Relaxed structures: YGaO3

In YGaO3, one Ga atom in 6 was replaced by Ti, In or Hg. All runs used one cell of 30 atoms, in which the atoms and the lattice relaxed.

YGaO3 (P63cm), relaxed in PBE0 (VASP):
{"group": "P6_3cm", "cell": {"a": 6.051, "c": 11.595}, "sites": [["Ga", "6c", 0, 0.3342, 0.274], ["O", "2a", 0, 0, 0.2955], ["O", "4b", "1/3", "2/3", 0.2564], ["O", "6c", 0, 0.308, 0.1116], ["O", "6c", 0, 0.3583, 0.4355], ["Y", "2a", 0, 0, 0.0003], ["Y", "4b", "1/3", "2/3", 0.0401]]}

Ti substituting for Ga in YGaO3 (P63cm), 1 in 6, relaxed in r2SCAN (our DFT code):
30
Lattice="6.079 0 0.0053 -3.0395 5.2583 -0.0026 0.0103 0 11.627" pbc="T T T"
Y 6.066 0 0.006
Y -0.005 3.494 0.45
Y 3.035 1.765 0.452
O 1.885 0 1.295
O 5.127 1.615 1.289
O 2.087 3.644 1.286
O 3.008 1.808 2.983
O -0.031 3.45 2.98
Ti 2.257 0 3.187
Ga 5.031 1.671 3.19
Ga 1.991 3.587 3.188
O 0.024 0 3.433
O 2.201 0 5.083
O 4.981 1.892 5.077
O 1.942 3.367 5.074
Y 6.076 0 5.802
Y 3.049 1.767 6.311
Y 0.01 3.491 6.308
O 4.219 0 7.124
O 0.937 1.607 7.119
O -2.102 3.652 7.116
O 3.041 1.759 8.798
O 0.002 3.499 8.795
Ga 4.054 0 9
Ga 1.017 1.75 8.999
Ga 4.057 3.508 9.002
O 6.085 0 9.259
O 3.904 0 10.866
O 1.093 1.883 10.871
O 4.133 3.376 10.873

Ti substituting for Ga in YGaO3 (P63cm), 1 in 6, relaxed in PBEsol (our DFT code):
30
Lattice="6.0701 0 0.0181 -3.035 5.2511 -0.009 0.0348 0 11.6357" pbc="T T T"
Y -0.014 3.502 0.449
Y 3.021 1.749 0.458
O 1.837 0 1.264
O 5.125 1.625 1.307
O 2.089 3.627 1.298
O 2.989 1.667 2.987
O -0.046 3.585 2.978
Ti 2.049 0 3.19
Ga 5.063 1.751 3.207
Ga 2.028 3.5 3.198
O 0.125 0 3.441
O 2.229 0 5.097
O -1.064 1.878 5.076
O 1.971 3.374 5.085
Y 0.036 0 5.828
Y 3.071 1.756 6.331
Y 0.036 3.495 6.322
O 4.242 0 7.119
O 0.962 1.612 7.108
O -2.073 3.639 7.099
O 3.06 1.75 8.799
O 0.025 3.501 8.79
Ga 4.071 0 9.017
Ga 1.039 1.754 9.01
Ga 4.075 3.497 9.019
O 0.027 0 9.262
O 3.919 0 10.907
O 1.109 1.89 10.899
O 4.144 3.362 10.908
Y 6.083 0 11.632

Ti substituting for Ga in YGaO3 (P63cm), 1 in 6, relaxed in r2SCAN+rVV10 (our DFT code):
30
Lattice="6.055 0 0.0067 -3.0275 5.2406 -0.0034 0.013 0 11.6192" pbc="T T T"
Y 3.021 1.759 0.456
Y -0.006 3.482 0.453
O 1.873 0 1.294
O 5.108 1.602 1.291
O 2.08 3.639 1.288
O 2.987 1.804 2.98
O -0.041 3.436 2.977
Ti 2.236 0 3.186
Ga 5.008 1.662 3.189
Ga 1.98 3.579 3.186
O 0.053 0 3.429
O 2.202 0 5.082
O 4.962 1.886 5.072
O 1.935 3.355 5.069
Y 6.056 0 5.798
Y 3.04 1.761 6.309
Y 0.013 3.48 6.306
O 4.209 0 7.121
O 0.934 1.597 7.115
O -2.093 3.643 7.111
O 3.032 1.753 8.793
O 0.004 3.487 8.789
Ga 4.041 0 8.996
Ga 1.016 1.745 8.994
Ga 4.044 3.496 8.997
O 6.064 0 9.253
O 3.885 0 10.859
O 1.093 1.881 10.863
O 4.121 3.36 10.867
Y 6.054 0 11.621

Ti substituting for Ga in YGaO3 (P63cm), 1 in 6, relaxed in HSE06 (VASP):
30
Lattice="6.072 0 0.0045 -3.036 5.2596 -0.0023 0.0089 0 11.5943" pbc="T T T"
Y 6.06 0 0.016
Y 3.032 1.766 0.447
Y -0.004 3.494 0.445
O 1.897 0 1.291
O 5.118 1.618 1.277
O 2.082 3.641 1.275
O 2.998 1.813 2.974
O -0.038 3.447 2.972
Ti 2.271 0 3.178
Ga 5.017 1.666 3.181
Ga 1.981 3.594 3.179
O 0.017 0 3.425
O 2.196 0 5.068
O 4.977 1.889 5.069
O 1.941 3.371 5.067
Y 6.067 0 5.789
Y 3.045 1.767 6.287
Y 0.009 3.492 6.285
O 4.207 0 7.1
O 0.937 1.611 7.094
O -2.099 3.649 7.091
O 3.038 1.761 8.774
O 0.002 3.499 8.771
Ga 4.051 0 8.974
Ga 1.016 1.75 8.974
Ga 4.052 3.51 8.976
O 0.007 0 9.23
O 3.903 0 10.838
O 1.089 1.878 10.845
O 4.125 3.382 10.847

In substituting for Ga in YGaO3 (P63cm), 1 in 6, relaxed in r2SCAN (our DFT code):
30
Lattice="6.083 0 -0.0167 -3.0415 5.2695 0.0084 -0.032 0 11.7524" pbc="T T T"
Y 3.07 1.776 0.418
Y 0.029 3.493 0.426
O 1.905 0 1.184
O -0.924 1.609 1.292
O 2.118 3.661 1.284
O 3.106 1.876 2.977
O 0.065 3.393 2.986
In 2.024 0 3.222
Ga -1.022 1.763 3.222
Ga 2.019 3.507 3.213
O 5.932 0 3.487
O 4.962 1.904 5.119
O 1.92 3.365 5.127
O 2.136 0 5.25
Y 6.024 0 5.902
Y 3.012 1.769 6.391
Y -0.03 3.501 6.399
O 4.189 0 7.207
O 0.9 1.619 7.217
O 3.941 3.65 7.209
O 3.014 1.755 8.883
O -0.027 3.515 8.891
Ga 4.023 0 9.086
Ga 0.992 1.757 9.094
Ga -2.05 3.513 9.102
O -0.021 0 9.347
O 3.884 0 10.951
O 1.069 1.895 10.961
O -1.972 3.374 10.969
Y -0.03 0 11.717

In substituting for Ga in YGaO3 (P63cm), 1 in 6, relaxed in PBEsol (our DFT code):
30
Lattice="6.0677 0 -0.0172 -3.0339 5.2565 0.0086 -0.0329 0 11.7216" pbc="T T T"
Y 3.063 1.772 0.425
Y 0.029 3.485 0.433
O 1.898 0 1.174
O -0.919 1.601 1.281
O 2.115 3.655 1.272
O 3.097 1.869 2.951
O 0.063 3.387 2.959
In 2.019 0 3.215
Ga -1.019 1.758 3.215
Ga 2.015 3.498 3.206
O 5.919 0 3.492
O 4.946 1.902 5.114
O 1.913 3.354 5.123
O 2.132 0 5.244
Y 6.008 0 5.884
Y 3.003 1.764 6.378
Y -0.031 3.492 6.386
O 4.18 0 7.178
O 0.896 1.613 7.189
O 3.93 3.644 7.18
O 3.006 1.751 8.845
O -0.027 3.506 8.854
Ga 4.012 0 9.063
Ga 0.988 1.753 9.071
Ga -2.046 3.504 9.08
O -0.022 0 9.332
O 3.871 0 10.933
O 1.068 1.893 10.943
O -1.966 3.364 10.952
Y -0.03 0 11.686

In substituting for Ga in YGaO3 (P63cm), 1 in 6, relaxed in r2SCAN+rVV10 (our DFT code):
30
Lattice="6.0624 0 -0.0169 -3.0312 5.2519 0.0085 -0.0323 0 11.7393" pbc="T T T"
Y 3.06 1.77 0.42
Y 0.029 3.482 0.428
O 1.895 0 1.183
O -0.918 1.599 1.292
O 2.113 3.653 1.283
O 3.096 1.87 2.972
O 0.064 3.382 2.98
In 2.017 0 3.218
Ga -1.019 1.757 3.218
Ga 2.013 3.495 3.21
O 5.911 0 3.484
O 4.942 1.902 5.112
O 1.911 3.35 5.12
O 2.132 0 5.243
Y 6.003 0 5.892
Y 3.002 1.763 6.385
Y -0.03 3.489 6.393
O 4.178 0 7.199
O 0.895 1.61 7.21
O 3.926 3.642 7.201
O 3.004 1.749 8.872
O -0.027 3.503 8.881
Ga 4.009 0 9.076
Ga 0.988 1.751 9.084
Ga -2.043 3.501 9.092
O -0.022 0 9.336
O 3.866 0 10.939
O 1.068 1.892 10.948
O -1.963 3.36 10.957
Y -0.03 0 11.701

In substituting for Ga in YGaO3 (P63cm), 1 in 6, relaxed in HSE06 (VASP):
30
Lattice="6.0815 0 -0.0164 -3.0408 5.2674 0.0082 -0.0314 0 11.7284" pbc="T T T"
Y 3.069 1.775 0.412
Y 0.028 3.493 0.42
O 1.909 0 1.177
O -0.927 1.614 1.283
O 2.114 3.653 1.275
O 3.103 1.872 2.975
O 0.063 3.396 2.983
In 2.024 0 3.215
Ga -1.022 1.762 3.215
Ga 2.019 3.505 3.207
O 5.936 0 3.48
O 4.964 1.898 5.115
O 1.923 3.369 5.123
O 2.132 0 5.242
Y 6.024 0 5.897
Y 3.011 1.767 6.373
Y -0.029 3.5 6.381
O 4.184 0 7.187
O 0.903 1.625 7.197
O 3.943 3.643 7.189
O 3.014 1.753 8.865
O -0.027 3.514 8.874
Ga 4.023 0 9.067
Ga 0.992 1.756 9.075
Ga -2.049 3.511 9.083
O -0.02 0 9.33
O 3.89 0 10.934
O 1.067 1.891 10.943
O -1.974 3.376 10.952
Y -0.029 0 11.7

In substituting for Ga in YGaO3 (P63cm), 1 in 6, relaxed in PBE0 (VASP):
30
Lattice="6.0797 0 -0.0163 -3.0398 5.2667 0.0082 -0.0313 0 11.7288" pbc="T T T"
Y 3.067 1.774 0.412
Y 0.028 3.492 0.42
O 1.908 0 1.178
O -0.926 1.613 1.284
O 2.113 3.653 1.275
O 3.102 1.872 2.975
O 0.062 3.395 2.984
In 2.023 0 3.215
Ga -1.021 1.762 3.215
Ga 2.018 3.505 3.207
O 5.933 0 3.48
O 4.962 1.898 5.115
O 1.923 3.368 5.123
O 2.132 0 5.242
Y 6.023 0 5.898
Y 3.011 1.767 6.373
Y -0.029 3.5 6.381
O 4.183 0 7.187
O 0.902 1.624 7.198
O 3.942 3.643 7.19
O 3.013 1.753 8.866
O -0.027 3.513 8.874
Ga 4.022 0 9.067
Ga 0.992 1.756 9.075
Ga -2.048 3.511 9.083
O -0.02 0 9.33
O 3.888 0 10.934
O 1.067 1.891 10.944
O -1.973 3.376 10.952
Y -0.029 0 11.701

Hg substituting for Ga in YGaO3 (P63cm), 1 in 6, spin-polarized, relaxed in r2SCAN (our DFT code):
30
Lattice="6.1254 0 -0.0233 -3.0627 5.3125 0.0117 -0.0447 0 11.6873" pbc="T T T"
Y 3.11 1.809 0.417
Y 0.047 3.503 0.428
O 1.938 0 1.187
O -0.925 1.608 1.25
O 2.138 3.705 1.238
O 3.197 2.025 2.907
O 0.134 3.288 2.918
Hg 2.037 0 3.209
Ga -1.034 1.773 3.207
Ga 2.029 3.539 3.196
O 5.8 0 3.504
O 4.985 1.933 5.115
O 1.922 3.379 5.127
O 2.13 0 5.222
Y 6.033 0 5.867
Y 3.029 1.801 6.357
Y -0.033 3.511 6.369
O 4.187 0 7.156
O 0.903 1.622 7.176
O 3.966 3.691 7.165
O 3.033 1.78 8.831
O -0.03 3.533 8.843
Ga 4.038 0 9.031
Ga 0.993 1.767 9.045
Ga -2.07 3.545 9.057
O 6.084 0 9.27
O 3.889 0 10.888
O 1.079 1.894 10.907
O -1.983 3.419 10.918
Y 6.072 0 11.629

Hg substituting for Ga in YGaO3 (P63cm), 1 in 6, spin-polarized, relaxed in PBEsol (our DFT code):
30
Lattice="6.1065 0 -0.0233 -3.0533 5.2963 0.0116 -0.0446 0 11.6577" pbc="T T T"
Y 3.1 1.803 0.424
Y 0.047 3.494 0.436
O 1.929 0 1.181
O -0.92 1.601 1.24
O 2.134 3.695 1.228
O 3.181 2.008 2.881
O 0.128 3.289 2.893
Hg 2.028 0 3.202
Ga -1.031 1.769 3.201
Ga 2.023 3.528 3.19
O 5.796 0 3.508
O 4.967 1.928 5.11
O 1.914 3.368 5.122
O 2.125 0 5.215
Y 6.016 0 5.851
Y 3.019 1.794 6.342
Y -0.034 3.502 6.354
O 4.176 0 7.129
O 0.899 1.616 7.148
O 3.952 3.681 7.136
O 3.023 1.774 8.796
O -0.03 3.522 8.808
Ga 4.026 0 9.01
Ga 0.99 1.762 9.024
Ga -2.064 3.534 9.035
O 6.066 0 9.256
O 3.876 0 10.873
O 1.077 1.89 10.89
O -1.976 3.406 10.902
Y 6.055 0 11.601

Hg substituting for Ga in YGaO3 (P63cm), 1 in 6, spin-polarized, relaxed in r2SCAN+rVV10 (our DFT code):
30
Lattice="6.1027 0 -0.023 -3.0513 5.2935 0.0115 -0.0439 0 11.6751" pbc="T T T"
Y 3.098 1.802 0.419
Y 0.047 3.491 0.431
O 1.926 0 1.187
O 2.132 3.695 1.239
O -0.919 1.599 1.251
O 3.182 2.013 2.904
O 0.131 3.28 2.915
Hg 2.029 0 3.206
Ga -1.03 1.767 3.204
Ga 2.022 3.527 3.192
O 5.784 0 3.5
O 4.964 1.93 5.108
O 1.913 3.364 5.12
O 2.127 0 5.217
Y 6.012 0 5.857
Y 3.019 1.795 6.351
Y -0.032 3.499 6.362
O 4.176 0 7.149
O 0.898 1.612 7.169
O 3.95 3.681 7.157
O 3.022 1.774 8.822
O -0.029 3.52 8.834
Ga 4.024 0 9.022
Ga 0.99 1.761 9.036
Ga -2.062 3.533 9.048
O 6.062 0 9.26
O 3.871 0 10.878
O 1.078 1.89 10.895
O -1.974 3.404 10.907
Y 6.051 0 11.615

Hg substituting for Ga in YGaO3 (P63cm), 1 in 6, spin-polarized, relaxed in HSE06 (VASP):
30
Lattice="6.1216 0 -0.0221 -3.0608 5.307 0.011 -0.0423 0 11.672" pbc="T T T"
Y 3.108 1.808 0.411
Y 0.047 3.499 0.422
O 1.941 0 1.171
O -0.928 1.613 1.245
O 2.132 3.694 1.234
O 3.184 2.002 2.912
O 0.123 3.305 2.923
Hg 2.04 0 3.203
Ga -1.032 1.77 3.203
Ga 2.029 3.537 3.192
O 5.824 0 3.497
O 4.986 1.926 5.113
O 1.925 3.381 5.124
O 2.127 0 5.228
Y 6.032 0 5.866
Y 3.029 1.8 6.348
Y -0.032 3.507 6.359
O 4.185 0 7.143
O 0.905 1.626 7.162
O 3.966 3.681 7.151
O 3.031 1.777 8.82
O -0.029 3.53 8.831
Ga 4.037 0 9.019
Ga 0.993 1.765 9.033
Ga -2.067 3.542 9.044
O 6.084 0 9.262
O 3.895 0 10.878
O 1.077 1.89 10.896
O -1.984 3.417 10.907
Y 6.068 0 11.619

Hg substituting for Ga in YGaO3 (P63cm), 1 in 6, spin-polarized, relaxed in PBE0 (VASP):
30
Lattice="6.1197 0 -0.0219 -3.0598 5.3064 0.011 -0.042 0 11.6701" pbc="T T T"
Y 3.107 1.808 0.41
Y 0.047 3.499 0.421
O 1.94 0 1.17
O -0.928 1.613 1.245
O 2.132 3.694 1.234
O 3.182 2.001 2.913
O 0.122 3.306 2.924
Hg 2.039 0 3.202
Ga -1.032 1.77 3.202
Ga 2.028 3.537 3.191
O 5.823 0 3.496
O 4.984 1.926 5.112
O 1.924 3.38 5.123
O 2.127 0 5.228
Y 6.03 0 5.866
Y 3.028 1.799 6.347
Y -0.031 3.507 6.358
O 4.184 0 7.142
O 0.905 1.625 7.161
O 3.965 3.681 7.15
O 3.031 1.776 8.819
O -0.029 3.53 8.83
Ga 4.036 0 9.018
Ga 0.993 1.765 9.032
Ga -2.066 3.542 9.043
O 6.082 0 9.261
O 3.894 0 10.876
O 1.077 1.89 10.895
O -1.983 3.416 10.906
Y 6.066 0 11.617
